Crystal record: Ag2InGaBr4I4 (P1)

Ag2InGaBr4I4 was derived from AgGaBr2I2 (P1) by replacing 50% of the Ga by In in an ordered pattern.

How was it computed?
We optimised the atoms and lattice with plane-wave r2SCAN in our DFT code. We then ran G0W0@r2SCAN (VASP) on the result.

Computing times, on virtual CPUs of a shared AMD EPYC server
Method | k-points | One run
r2SCAN (our DFT code) | 4×4×3 | 96 s on 2 CPUs
r2SCAN+D3(BJ)-ATM (our DFT code) | 4×4×3 | 92 s on 1 CPU
HSE06 (our DFT code) | 2×2×2 | 46 s on 2 CPUs
DD-RSH-CAM (our DFT code) | 2×2×2 | 63 s on 2 CPUs
G0W0@r2SCAN (VASP) | 2×2×1 | not given
evGW0@r2SCAN (VASP) | 2×2×1 | not given
One run is the wall time to compute the 12-atom cell from scratch, at fixed geometry with those k-points, plus any analysis of its bands, orbitals and charges, which differs between methods. One run of DD-RSH-CAM (our DFT code) leaves out the run for its permittivity.

The G0W0@r2SCAN gap is rough, as its basis and k-mesh aren't fully converged. Spin-orbit coupling is left out of the properties listed below, though the crystal holds I. The formation energy's elemental references include the Br2 molecule and the I2 molecule.

Where are the atoms?
data_Ag2InGaBr4I4
_symmetry_space_group_name_H-M 'P1'
_symmetry_Int_Tables_number 1
_cell_length_a 7.286
_cell_length_b 7.386
_cell_length_c 8.915
_cell_angle_alpha 88.22
_cell_angle_beta 88.38
_cell_angle_gamma 75.61
loop_
_atom_site_label
_atom_site_fract_x
_atom_site_fract_y
_atom_site_fract_z
In1 0.4956 0.997 0.7444
Ga1 0.9989 0.5088 0.2428
Br1 0.6651 0.6042 0.233
Br2 0.1347 0.0942 0.7376
Br3 0.624 0.1181 0.5033
Br4 0.1239 0.6193 0.0211
Ag1 0.9976 0.0035 0.0117
Ag2 0.5005 0.4996 0.4923
I1 0.1069 0.65 0.4739
I2 0.6014 0.1421 0.9969
I3 0.6261 0.6171 0.76
I4 0.1131 0.1525 0.2683

What does the calculation predict?
Property | r2SCAN | G0W0@r2SCAN
Band gap (eV) | 2.66 | 4.15
Formation energy (eV/atom) | −0.809 | n/a
Volume per atom (Å³) | 38.70 | n/a

In r2SCAN the gap is direct in this ordered cell. The self-consistent evGW0@r2SCAN in the program VASP gives a band gap of 4.40 eV. MS0 in the program VASP has no result, as its relaxation didn't settle in 14 steps. The machine-learned potential SevenNet-0 has no result, as it relaxes the crystal to another structure.

What is known of its stability?
At 0 K, r2SCAN finds a vibration that is very soft or unstable.